Relaxed structures: ZrTiN2Cl2

In ZrTiN2Cl2, a fraction x of the Ti atoms was replaced by Sn. Every composition used one cell of 12 atoms with 2 of these sites, and the atoms and the lattice relaxed.

ZrTiN2Cl2 (Pmm2), relaxed in PBE+D3(BJ):
{"group": "Pmm2", "cell": {"a": 3.394, "b": 4.023, "c": 7.947}, "sites": [["Cl", "1b", 0, 0.5, 0.6482], ["Cl", "1c", 0.5, 0, 0.3327], ["N", "1b", 0, 0.5, 0.0542], ["N", "1c", 0.5, 0, 0.9674], ["Ti", "1a", 0, 0, 0.1045], ["Zr", "1d", 0.5, 0.5, 0.893]]}

ZrSnN2Cl2 (Pmm2), relaxed in PBE+D3(BJ):
{"group": "Pmm2", "cell": {"a": 3.545, "b": 4.11, "c": 8.099}, "sites": [["Cl", "1b", 0, 0.5, 0.651], ["Cl", "1c", 0.5, 0, 0.3485], ["N", "1b", 0, 0.5, 0.051], ["N", "1c", 0.5, 0, 0.9497], ["Sn", "1a", 0, 0, 0.1139], ["Zr", "1d", 0.5, 0.5, 0.8858]]}
